Fe3Ru (Pm-3m)

This crystal was modelled from Ru (Fm-3m) by replacing 75% of the Ru by Fe in an ordered pattern.

How was it computed?
VASP relaxed the cell in PBEsol, with PBE PAW potentials (Fe, Ru_pv), a 450 eV cutoff, Gaussian smearing of 0.1 eV. A copy was also relaxed with the machine-learned potential PET-OMat-S.

Computing times, on virtual CPUs of a shared server
Method | k-points | One run
PBEsol (VASP) | 9×9×9 | not given
r2SCAN (Quantum ESPRESSO) | 9×9×9 | 3.1 min on 2 CPUs
PET-OMat-S | n/a | under 1 s on 1 CPU
One run is the wall time to compute the 4-atom cell from scratch, at fixed geometry with those k-points, plus any analysis of its bands, orbitals and charges, which differs between methods.

The density of states is a broadened average over interpolated bands, and can be 20% or more from the value at the Fermi level itself. The properties listed below are for a state without spin. A further run found that under PBEsol a magnetic state lies lower, so the missing moment comes from the set-up and isn't that functional's prediction.

Where are the atoms?
The crystal is cubic (Pm-3m). Its primitive cell in extended XYZ format, in Å:
4
Lattice="0 0 3.5087 3.5087 0 0 0 3.5087 0" pbc="T T T"
Fe 0 0 0
Fe 1.754 1.754 0
Fe 0 1.754 1.754
Ru 1.754 0 1.754

What does the calculation predict?
Property | PBEsol | PET-OMat-S
Formation energy (eV/atom) | 0.110 | 0.135
Volume per atom (Å³) | 10.80 | 11.37
Bulk modulus (GPa) | 322 | 116
Density of states within 0.4 eV of E_F (states/eV per atom) | 1.51 | n/a
Shear modulus (GPa) | 179 | 106
Debye temperature from elasticity (K) | 624 | 478

It has no band gap in PBEsol, and the states at the Fermi level are mainly Fe d.

What is known of its stability?
At 0 K, PBEsol finds no imaginary vibration at the zone centre. In PBEsol it is unstable against its elements, as long as it has no moment.